Relaxed structures: CsLaSTe

Biaxial strain was applied to CsLaSTe in the (0001) plane. Positive strain is tensile. Indices refer to the conventional cell of the ordered crystal (R3m). The atoms and the rest of the lattice relaxed, so that the only stress is the imposed one.

CsLaSTe (R3m), relaxed in N12 (VASP):
{"group": "R3m", "cell": {"a": 4.481, "c": 25.354}, "sites": [["Cs", "3a", 0, 0, 0.9993], ["La", "3a", 0, 0, 0.5133], ["S", "3a", 0, 0, 0.2327], ["Te", "3a", 0, 0, 0.7723]]}

CsLaSTe (R3m), -1.2% biaxial strain in the (0001) plane, relaxed in HSE06 (VASP):
{"group": "R3m", "cell": {"a": 4.462, "c": 25.784}, "sites": [["Cs", "3a", 0, 0, 0.9997], ["La", "3a", 0, 0, 0.5128], ["S", "3a", 0, 0, 0.2335], ["Te", "3a", 0, 0, 0.7715]]}

CsLaSTe (R3m), -1.2% biaxial strain in the (0001) plane, relaxed in PBEsol (GPAW):
{"group": "R3m", "cell": {"a": 4.406, "c": 25.4}, "sites": [["Cs", "3a", 0, 0, 0.9994], ["La", "3a", 0, 0, 0.5131], ["S", "3a", 0, 0, 0.2341], ["Te", "3a", 0, 0, 0.771]]}

CsLaSTe (R3m), -1.2% biaxial strain in the (0001) plane, relaxed in r2SCAN (VASP):
{"group": "R3m", "cell": {"a": 4.472, "c": 25.868}, "sites": [["Cs", "3a", 0, 0, 0.0007], ["La", "3a", 0, 0, 0.4872], ["S", "3a", 0, 0, 0.7662], ["Te", "3a", 0, 0, 0.2283]]}

CsLaSTe (R3m), -1.2% biaxial strain in the (0001) plane, relaxed in N12 (VASP):
{"group": "R3m", "cell": {"a": 4.427, "c": 25.564}, "sites": [["Cs", "3a", 0, 0, 0.0008], ["La", "3a", 0, 0, 0.4868], ["S", "3a", 0, 0, 0.7668], ["Te", "3a", 0, 0, 0.2281]]}

CsLaSTe (R3m), -2.4% biaxial strain in the (0001) plane, relaxed in HSE06 (VASP):
{"group": "R3m", "cell": {"a": 4.408, "c": 25.995}, "sites": [["Cs", "3a", 0, 0, 0.9996], ["La", "3a", 0, 0, 0.5127], ["S", "3a", 0, 0, 0.2341], ["Te", "3a", 0, 0, 0.7712]]}

CsLaSTe (R3m), -2.4% biaxial strain in the (0001) plane, relaxed in PBEsol (GPAW):
{"group": "R3m", "cell": {"a": 4.353, "c": 25.628}, "sites": [["Cs", "3a", 0, 0, 0.0007], ["La", "3a", 0, 0, 0.487], ["S", "3a", 0, 0, 0.7653], ["Te", "3a", 0, 0, 0.2294]]}

CsLaSTe (R3m), -2.4% biaxial strain in the (0001) plane, relaxed in r2SCAN (VASP):
{"group": "R3m", "cell": {"a": 4.418, "c": 26.077}, "sites": [["Cs", "3a", 0, 0, 0.0008], ["La", "3a", 0, 0, 0.4872], ["S", "3a", 0, 0, 0.7657], ["Te", "3a", 0, 0, 0.2287]]}

CsLaSTe (R3m), -2.4% biaxial strain in the (0001) plane, relaxed in N12 (VASP):
{"group": "R3m", "cell": {"a": 4.373, "c": 25.78}, "sites": [["Cs", "3a", 0, 0, 0.9991], ["La", "3a", 0, 0, 0.5132], ["S", "3a", 0, 0, 0.2338], ["Te", "3a", 0, 0, 0.7715]]}

CsLaSTe (R3m), -3.6% biaxial strain in the (0001) plane, relaxed in HSE06 (VASP):
{"group": "R3m", "cell": {"a": 4.354, "c": 26.195}, "sites": [["Cs", "3a", 0, 0, 0.0005], ["La", "3a", 0, 0, 0.4874], ["S", "3a", 0, 0, 0.7653], ["Te", "3a", 0, 0, 0.2292]]}

CsLaSTe (R3m), -3.6% biaxial strain in the (0001) plane, relaxed in PBEsol (GPAW):
{"group": "R3m", "cell": {"a": 4.299, "c": 25.855}, "sites": [["Cs", "3a", 0, 0, 0.0008], ["La", "3a", 0, 0, 0.4872], ["S", "3a", 0, 0, 0.7647], ["Te", "3a", 0, 0, 0.2298]]}

CsLaSTe (R3m), -3.6% biaxial strain in the (0001) plane, relaxed in r2SCAN (VASP):
{"group": "R3m", "cell": {"a": 4.364, "c": 26.305}, "sites": [["Cs", "3a", 0, 0, 0.0009], ["La", "3a", 0, 0, 0.4873], ["S", "3a", 0, 0, 0.7651], ["Te", "3a", 0, 0, 0.229]]}

CsLaSTe (R3m), -3.6% biaxial strain in the (0001) plane, relaxed in N12 (VASP):
{"group": "R3m", "cell": {"a": 4.319, "c": 25.993}, "sites": [["Cs", "3a", 0, 0, 0.001], ["La", "3a", 0, 0, 0.4869], ["S", "3a", 0, 0, 0.7655], ["Te", "3a", 0, 0, 0.2289]]}

CsLaSTe (R3m), -3.6% biaxial strain in the (0001) plane, other dimensions held, relaxed in HSE06 (VASP):
{"group": "R3m", "cell": {"a": 4.354, "c": 25.576}, "sites": [["Cs", "3a", 0, 0, 0.0008], ["La", "3a", 0, 0, 0.4871], ["S", "3a", 0, 0, 0.7647], ["Te", "3a", 0, 0, 0.2298]]}

CsLaSTe (R3m), -3.6% biaxial strain in the (0001) plane, other dimensions held, relaxed in PBEsol (GPAW):
{"group": "R3m", "cell": {"a": 4.299, "c": 25.171}, "sites": [["Cs", "3a", 0, 0, 0.001], ["La", "3a", 0, 0, 0.4869], ["S", "3a", 0, 0, 0.764], ["Te", "3a", 0, 0, 0.2304]]}

CsLaSTe (R3m), -3.6% biaxial strain in the (0001) plane, other dimensions held, relaxed in r2SCAN (VASP):
{"group": "R3m", "cell": {"a": 4.364, "c": 25.647}, "sites": [["Cs", "3a", 0, 0, 0.0011], ["La", "3a", 0, 0, 0.4871], ["S", "3a", 0, 0, 0.7645], ["Te", "3a", 0, 0, 0.2297]]}

CsLaSTe (R3m), -3.6% biaxial strain in the (0001) plane, other dimensions held, relaxed in N12 (VASP):
{"group": "R3m", "cell": {"a": 4.319, "c": 25.354}, "sites": [["Cs", "3a", 0, 0, 0.0012], ["La", "3a", 0, 0, 0.4867], ["S", "3a", 0, 0, 0.765], ["Te", "3a", 0, 0, 0.2295]]}
